Relaxed structures: MoSi2

In MoSi2, a fraction x of the Si atoms was replaced by Ge. Every composition used one cell of 9 atoms with 6 of these sites, and the atoms and the lattice relaxed.

MoSi2 (P6222), relaxed in r2SCAN (VASP):
{"group": "P6_222", "cell": {"a": 4.587, "c": 6.579}, "sites": [["Mo", "3c", 0, 0.5, "2/3"], ["Si", "6i", 0.1638, 0.3276, 0]]}

MoSi2 (P6222), relaxed in vdW-DF3-opt1 (Quantum ESPRESSO):
{"group": "P6_222", "cell": {"a": 4.609, "c": 6.601}, "sites": [["Mo", "3c", 0, 0.5, "2/3"], ["Si", "6i", 0.1642, 0.3285, 0]]}

MoSi2 (P6222), relaxed in optB86b-vdW (VASP):
{"group": "P6_222", "cell": {"a": 4.607, "c": 6.597}, "sites": [["Mo", "3c", 0, 0.5, "2/3"], ["Si", "6i", 0.1641, 0.3282, 0]]}

MoSi2 (P6222), relaxed in rSCAN (VASP):
{"group": "P6_222", "cell": {"a": 4.592, "c": 6.575}, "sites": [["Mo", "3c", 0, 0.5, "2/3"], ["Si", "6i", 0.1637, 0.3275, 0]]}

Mo3Si4Ge2 (C2), relaxed in PBEsol (GPAW):
{"group": "C2", "cell": {"a": 4.64, "b": 8.058, "c": 6.637, "beta": 90.19}, "sites": [["Ge", "4c", 0.2465, 0.9181, 0.8346], ["Mo", "2b", 0, 0.5006, 0.5], ["Mo", "4c", 0.2499, 0.2479, 0.8311], ["Si", "2b", 0, 0.164, 0.5], ["Si", "2b", 0, 0.8334, 0.5], ["Si", "4c", 0.2471, 0.085, 0.1715]]}

Mo3Si4Ge2 (C2), relaxed in vdW-DF3-opt1 (Quantum ESPRESSO):
{"group": "C2", "cell": {"a": 4.667, "b": 8.106, "c": 6.656, "beta": 90.2}, "sites": [["Ge", "4c", 0.2465, 0.918, 0.8345], ["Mo", "2b", 0, 0.5008, 0.5], ["Mo", "4c", 0.25, 0.2478, 0.8312], ["Si", "2b", 0, 0.1642, 0.5], ["Si", "2b", 0, 0.8335, 0.5], ["Si", "4c", 0.2471, 0.0849, 0.1712]]}

MoSiGe (P3212), relaxed in PBEsol (GPAW):
{"group": "P3_212", "cell": {"a": 4.679, "c": 6.668}, "sites": [["Ge", "3b", 0.1641, 0.3282, "5/6"], ["Mo", "3b", 0.5014, 0.0028, "5/6"], ["Si", "3b", 0.3345, 0.1673, 0.5]]}

MoSiGe (P3212), relaxed in vdW-DF3-opt1 (Quantum ESPRESSO):
{"group": "P3_212", "cell": {"a": 4.706, "c": 6.682}, "sites": [["Ge", "3b", 0.1643, 0.3285, "5/6"], ["Mo", "3b", 0.5015, 0.003, "5/6"], ["Si", "3b", 0.3342, 0.1671, 0.5]]}

MoSiGe (P3212), relaxed in optB86b-vdW (VASP):
{"group": "P3_212", "cell": {"a": 4.725, "c": 6.712}, "sites": [["Ge", "3b", 0.164, 0.3279, "5/6"], ["Mo", "3b", 0.5016, 0.0031, "5/6"], ["Si", "3b", 0.3354, 0.1677, 0.5]]}

MoSiGe (P3212), relaxed in rSCAN (VASP):
{"group": "P3_212", "cell": {"a": 4.697, "c": 6.674}, "sites": [["Ge", "3b", 0.1633, 0.3267, "5/6"], ["Mo", "3b", 0.5015, 0.003, "5/6"], ["Si", "3b", 0.3342, 0.1671, 0.5]]}

Mo3SiGe5 (C2), relaxed in PBEsol (GPAW):
{"group": "C2", "cell": {"a": 4.743, "b": 8.23, "c": 6.72, "beta": 90.17}, "sites": [["Ge", "2b", 0, 0.8343, 0.5], ["Ge", "4c", 0.2473, 0.0845, 0.1709], ["Ge", "4c", 0.2499, 0.4169, 0.1653], ["Mo", "2b", 0, 0.4991, 0.5], ["Mo", "4c", 0.2475, 0.2482, 0.8308], ["Si", "2b", 0, 0.1675, 0.5]]}

Mo3SiGe5 (C2), relaxed in vdW-DF3-opt1 (Quantum ESPRESSO):
{"group": "C2", "cell": {"a": 4.771, "b": 8.281, "c": 6.727, "beta": 90.17}, "sites": [["Ge", "2b", 0, 0.8344, 0.5], ["Ge", "4c", 0.2477, 0.0847, 0.1708], ["Ge", "4c", 0.25, 0.4168, 0.1653], ["Mo", "2b", 0, 0.499, 0.5], ["Mo", "4c", 0.2474, 0.2481, 0.8307], ["Si", "2b", 0, 0.1675, 0.5]]}

MoGe2 (P6222), relaxed in vdW-DF3-opt1 (Quantum ESPRESSO):
{"group": "P6_222", "cell": {"a": 4.81, "c": 6.749}, "sites": [["Ge", "6i", 0.1668, 0.3336, 0], ["Mo", "3c", 0, 0.5, "2/3"]]}

MoGe2 (P6222), relaxed in optB86b-vdW (VASP):
{"group": "P6_222", "cell": {"a": 4.845, "c": 6.808}, "sites": [["Ge", "6i", 0.167, 0.3341, 0], ["Mo", "3c", 0, 0.5, "2/3"]]}

MoGe2 (P6222), relaxed in rSCAN (VASP):
{"group": "P6_222", "cell": {"a": 4.808, "c": 6.762}, "sites": [["Ge", "6i", 0.1665, 0.333, 0], ["Mo", "3c", 0, 0.5, "2/3"]]}
